Crystal record: ZrTi3Si4 (Pmc21)

This crystal was derived from ZrTi3Si4 (P21/m; itself made from TiSi by substitution) by rearranging the Ti and Zr atoms into a pattern of space group Pmc21.

How was it computed?
We optimised the atoms and lattice with plane-wave r2SCAN in VASP, keeping the symmetry. We then ran PBE (GPAW) on the result. For comparison we relaxed it with the machine-learned potential SevenNet-l3i5.

Computing times, on virtual CPUs of a shared server
Method | k-points | One run
r2SCAN (VASP) | 5×9×3 | not given
r2SCAN (GPAW) | 5×9×3 | 20 min on 8 CPUs
PBE (GPAW) | 5×9×3 | 8 min on 8 CPUs
rSCAN (Quantum ESPRESSO) | 5×9×3 | not given
SevenNet-l3i5 | n/a | under 1 s on 1 CPU
One run is the wall time to compute the 16-atom cell from scratch, at fixed geometry with those k-points, plus any analysis of its bands, orbitals and charges, which differs between methods.

The density of states is a broadened average over interpolated bands, and can be 20% or more from the value at the Fermi level itself. The k-mesh alone can make changes of about 3% in the density of states, so its trend here is hardly resolved.

Where are the atoms?
{"space_group": "Pmc21 (No. 26)", "abc_angstrom": [3.676, 10.163, 6.651], "angles": [90, 90, 90], "sites": [["Si", "2b", 0.5, 0.0571, 0.4491], ["Si", "2a", 0, 0.3091, 0.0556], ["Si", "2a", 0, 0.1991, 0.53], ["Si", "2b", 0.5, 0.5482, 0.463], ["Ti", "2a", 0, 0.0611, 0.1699], ["Ti", "2b", 0.5, 0.3131, 0.3243], ["Ti", "2a", 0, 0.562, 0.1824], ["Zr", "2b", 0.5, 0.191, 0.8238]]}

What is known of its stability?
At 0 K, SevenNet-l3i5 finds no imaginary vibration in a supercell of 64 atoms.

What does the calculation predict?
Formation energy (eV/atom): r2SCAN gives −0.822, SevenNet-l3i5 gives −0.807
Volume per atom (Å³): r2SCAN gives 15.53, SevenNet-l3i5 gives 15.72
Bulk modulus (GPa): SevenNet-l3i5 gives 148
Density of states within 0.4 eV of E_F (states/eV per atom): r2SCAN gives 0.36, PBE gives 0.40

It has no band gap in r2SCAN, and the states at the Fermi level are mainly Ti d.